Relaxed structures: LiInS2

Films of LiInS2 with (11-20) faces were cut to different thicknesses. Each has the bulk's composition, and bare surfaces. Indices refer to the conventional cell of the ordered crystal (R3m). The in-plane lattice was held at the bulk's, and all atoms relaxed.

The (11-20) surface of LiInS2 (R3m), 3.8 Å film, relaxed in PBEsol (GPAW):
8
Lattice="7.0056 0.0068 0 -2.0214 6.1864 0 0 0 14.8788" pbc="T T F"
S 0.856 1.988 6.233
S 4.012 4.197 6.371
Li 3.062 2.097 7.242
In 0.029 0.024 7.439
In -0.982 3.117 7.439
Li 2.052 5.19 7.637
S 5.023 1.104 8.507
S -0.155 5.081 8.646

The (11-20) surface of LiInS2 (R3m), 5.6 Å film, relaxed in PBEsol (GPAW):
12
Lattice="7.0056 0.0068 0 -2.0214 6.1864 0 0 0 16.7576" pbc="T T F"
S 0.713 1.508 6.312
S 4.054 4.499 6.412
Li 2.898 2.386 6.744
In 5.979 3.101 6.797
In 0.142 0.085 8.379
S 4.685 1.394 8.379
S 0.166 4.713 8.379
Li 2.576 5.03 8.379
Li 2.898 2.386 10.014
In 5.979 3.101 9.96
S 4.054 4.499 10.346
S 0.713 1.508 10.446

The (11-20) surface of LiInS2 (R3m), 7.5 Å film, relaxed in PBEsol (GPAW):
16
Lattice="7.0056 0.0068 0 -2.0214 6.1864 0 0 0 18.6364" pbc="T T F"
S 0.732 1.752 6.1
S 4.045 4.469 6.4
Li 2.947 2.292 6.875
In 5.963 3.114 7.067
In 0.101 0.139 7.886
S 4.752 1.275 8.326
Li 2.408 5.014 8.27
S -0.047 4.751 8.655
S 0.964 1.657 9.981
S 3.741 4.368 10.311
Li 3.419 1.92 10.367
In -0.909 3.233 10.75
In 6.974 0.021 11.569
Li 1.936 5.385 11.762
S 5.055 1.376 12.236
S -0.278 4.845 12.536
